Relaxed structures: PtSe2

In PtSe2, every Pt atom was replaced by Zr or Sn. Each began in the structure of PtSe2, and the atoms and the lattice relaxed within its symmetry.

SnSe2 (P-3m1), held on the lattice of PtSe2, relaxed in PBE+D3(BJ) (VASP):
{"group": "P-3m1", "cell": {"a": 3.771, "c": 4.818}, "sites": [["Se", "2d", "1/3", "2/3", 0.3133], ["Sn", "1a", 0, 0, 0]]}
